Trigonal AcAuTeO6 from first principles

This crystal was derived from AcCuTeO6 (P312) by replacing Cu by Au.

The geometry is from r2SCAN (VASP, 520 eV cutoff) under symmetry constraints. Values from the machine-learned potential SevenNet-l3i5 follow a separate relaxation.

Computing times, on virtual CPUs of a shared Intel Xeon server
Method | k-points | One run
r2SCAN (VASP) | 7×7×6 | 4 min on 2 CPUs
rSCAN (VASP) | 7×7×6 | 12 min on 1 CPU
mBEEF (VASP) | 7×7×6 | 2.2 min on 6 CPUs
HSE06 (VASP) | 4×4×3 | 9.7 min on 12 CPUs
N12-SX (VASP) | 4×4×3 | 8.3 min on 12 CPUs
SevenNet-l3i5 | n/a | under 1 s on 1 CPU
One run is the wall time to compute the 9-atom cell from scratch, at fixed geometry with those k-points, plus any analysis of its bands, orbitals and charges, which differs between methods.

The density of states is a broadened average over interpolated bands, and can be 20% or more from the value at the Fermi level itself. A review of the runs doubts the band gap and density of states, as a missing or small moment may come from starting with too little spin, or none.

The crystal is trigonal, P312 (No. 149), with a = 5.484 Å, c = 5.259 Å. Its sites are O 6l (0.3704, 0.3156, 0.211); Au 1a (0, 0, 0); Te 1e (2/3, 1/3, 0); Ac 1d (1/3, 2/3, 1/2).

At 0 K, SevenNet-l3i5 finds it unstable, with imaginary vibration at the zone centre (down to 168i cm⁻¹).

Formation energy (eV/atom): r2SCAN gives −1.555, SevenNet-l3i5 gives −1.414
Volume per atom (Å³): r2SCAN gives 15.22, SevenNet-l3i5 gives 15.52
Density of states at E_F (states/eV per atom): r2SCAN gives 0.86

It has no band gap in r2SCAN, and the states at the Fermi level are mainly Au d and O p.